Relaxed structures: BaRhIrSn2

Films of BaRhIrSn2 with (100) faces were cut to different thicknesses. Each has the bulk's composition, and bare surfaces. Indices refer to the conventional cell of the ordered crystal (P4/nmm). The in-plane lattice was held at the bulk's, and all atoms relaxed.

BaRhIrSn2 (P4/nmm), relaxed in r2SCAN:
{"group": "P4/nmm", "origin": 2, "cell": {"a": 4.659, "c": 10.747}, "sites": [["Ba", "2c", 0.25, 0.25, 0.7551], ["Ir", "2c", 0.25, 0.25, 0.3721], ["Rh", "2a", 0.25, 0.75, 0], ["Sn", "2b", 0.25, 0.75, 0.5], ["Sn", "2c", 0.25, 0.25, 0.1214]]}

BaRhIrSn2 (P4/nmm), relaxed in PBEsol:
{"group": "P4/nmm", "origin": 2, "cell": {"a": 4.602, "c": 10.741}, "sites": [["Ba", "2c", 0.25, 0.25, 0.755], ["Ir", "2c", 0.25, 0.25, 0.3712], ["Rh", "2a", 0.25, 0.75, 0], ["Sn", "2b", 0.25, 0.75, 0.5], ["Sn", "2c", 0.25, 0.25, 0.1225]]}

The (100) surface of BaRhIrSn2 (P4/nmm), 4.6 Å film, relaxed in r2SCAN:
10
Lattice="4.6597 0 0 0 10.7461 0 0 0 15.3014" pbc="T T F"
Sn 2.33 4.78 6.069
Ba 0 8.099 6.257
Sn 0 1.678 6.568
Rh 2.33 0.35 7.054
Ir 0 4.277 7.174
Ir 2.33 6.469 8.127
Rh 0 10.396 8.248
Sn 2.33 9.068 8.733
Ba 2.33 2.647 9.045
Sn 0 5.966 9.232

The (100) surface of BaRhIrSn2 (P4/nmm), 4.6 Å film, relaxed in PBEsol:
10
Lattice="4.6024 0 0 0 10.7406 0 0 0 15.3014" pbc="T T F"
Sn 2.301 4.728 6.041
Ba 0 8.066 6.292
Sn 0 1.714 6.582
Rh 2.301 0.371 7.092
Ir 0 4.311 7.214
Ir 2.301 6.429 8.087
Rh 0 10.37 8.21
Sn 2.301 9.026 8.719
Ba 2.301 2.674 9.009
Sn 0 6.013 9.261

The (100) surface of BaRhIrSn2 (P4/nmm), 6.9 Å film, relaxed in r2SCAN:
15
Lattice="4.6597 0 0 0 10.7461 0 0 0 17.6028" pbc="T T F"
Sn 0 1.296 6.373
Ba 0 8.263 6.418
Sn 2.33 5.237 6.468
Ir 0 3.959 6.579
Rh 2.33 0.185 6.841
Ba 2.33 2.577 8.801
Sn 0 5.363 8.801
Ir 2.33 6.684 8.801
Sn 2.33 9.323 8.801
Rh 0 10.693 8.801
Rh 2.33 0.185 10.762
Ir 0 3.959 11.024
Sn 2.33 5.237 11.135
Sn 0 1.296 11.229
Ba 0 8.263 11.185

The (100) surface of BaRhIrSn2 (P4/nmm), 6.9 Å film, relaxed in PBEsol:
15
Lattice="4.6024 0 0 0 10.7406 0 0 0 17.6028" pbc="T T F"
Sn 0 1.304 6.395
Sn 2.301 5.234 6.474
Ba 0 8.265 6.481
Ir 0 3.949 6.588
Rh 2.301 0.19 6.887
Ba 2.301 2.593 8.801
Sn 0 5.354 8.801
Ir 2.301 6.681 8.801
Sn 2.301 9.29 8.801
Rh 0 10.682 8.801
Rh 2.301 0.19 10.715
Ir 0 3.949 11.015
Sn 2.301 5.234 11.129
Ba 0 8.265 11.122
Sn 0 1.304 11.207

The (100) surface of BaRhIrSn2 (P4/nmm), 9.2 Å film, relaxed in r2SCAN:
20
Lattice="4.6597 0 0 0 10.7461 0 0 0 19.9043" pbc="T T F"
Sn 0 1.299 6.387
Sn 2.33 5.217 6.373
Ir 0 3.949 6.519
Ba 0 8.244 6.452
Rh 2.33 0.206 6.883
Ir 2.33 6.679 8.688
Ba 2.33 2.623 8.765
Sn 0 5.343 8.781
Rh 0 10.721 8.775
Sn 2.33 9.369 8.879
Sn 0 1.377 11.025
Rh 2.33 0.025 11.13
Sn 2.33 5.403 11.124
Ba 0 8.123 11.14
Ir 0 4.067 11.217
Rh 0 10.54 13.021
Ir 2.33 6.797 13.385
Ba 2.33 2.502 13.453
Sn 0 5.529 13.531
Sn 2.33 9.447 13.517

The (100) surface of BaRhIrSn2 (P4/nmm), 9.2 Å film, relaxed in PBEsol:
20
Lattice="4.6024 0 0 0 10.7406 0 0 0 19.9043" pbc="T T F"
Sn 0 1.295 6.409
Sn 2.301 5.216 6.39
Ir 0 3.934 6.54
Ba 0 8.242 6.536
Rh 2.301 0.183 6.935
Ba 2.301 2.63 8.745
Ir 2.301 6.682 8.693
Sn 0 5.327 8.792
Rh 0 10.704 8.778
Sn 2.301 9.343 8.925
Sn 0 1.398 10.98
Rh 2.301 0.037 11.126
Sn 2.301 5.414 11.112
Ir 0 4.059 11.211
Ba 0 8.111 11.159
Rh 0 10.558 12.969
Ba 2.301 2.499 13.368
Ir 2.301 6.807 13.364
Sn 0 5.525 13.514
Sn 2.301 9.446 13.495
